ZrNbTi2Ge2Si6 (C2)

ZrNbTi2Ge2Si6 was modelled from HfTiGeSi3 (C2; itself made from TiSi2 by substitution) by replacing 50% of the Hf by Zr in an ordered pattern, then replacing Hf by Nb.

How was it computed?
We optimised the atoms and lattice with plane-wave r2SCAN in VASP, keeping the symmetry. For comparison we relaxed it with PBEsol (Quantum ESPRESSO) and the machine-learned potential PET-OMat-S.

Computing times, on virtual CPUs of a shared Intel Xeon server
Method | k-points | One run
r2SCAN (VASP) | 7×6×6 | not given
r2SCAN (GPAW) | 7×6×6 | 4.2 min on 8 CPUs
PBEsol (Quantum ESPRESSO) | 7×6×6 | not given
PET-OMat-S | n/a | under 1 s on 1 CPU
One run is the wall time to compute the 12-atom cell from scratch, at fixed geometry with those k-points, plus any analysis of its bands, orbitals and charges, which differs between methods.

The density of states is a broadened average over interpolated bands, and can be 20% or more from the value at the Fermi level itself.

Where are the atoms?
data_ZrNbTi2Ge2Si6
_symmetry_space_group_name_H-M 'C2'
_symmetry_Int_Tables_number 5
_cell_length_a 8.724
_cell_length_b 8.489
_cell_length_c 4.933
_cell_angle_alpha 90
_cell_angle_beta 90.09
_cell_angle_gamma 90
loop_
_atom_site_label
_atom_site_fract_x
_atom_site_fract_y
_atom_site_fract_z
Si1 0 0.3431 0.5
Si2 0 0.8343 0
Si3 0.2461 0.5922 0.2464
Si4 0.2461 0.4044 0.753
Ti1 0.2498 0.2517 0.2505
Ge1 0 0.6602 0.5
Ge2 0 0.1661 0
Zr1 0 0.9999 0.5
Nb1 0 0.4998 0

What is known of its stability?
At 0 K, PET-OMat-S finds no imaginary vibration in a supercell of 24 atoms.

What does the calculation predict?
Formation energy (eV/atom): r2SCAN gives −0.471, PBEsol gives −0.611, PET-OMat-S gives −0.491
Volume per atom (Å³): r2SCAN gives 15.22, PBEsol gives 14.94, PET-OMat-S gives 15.45
Bulk modulus (GPa): PET-OMat-S gives 132
Density of states within 0.4 eV of E_F (states/eV per atom): r2SCAN gives 0.27, PBEsol gives 0.28

It has no band gap in r2SCAN.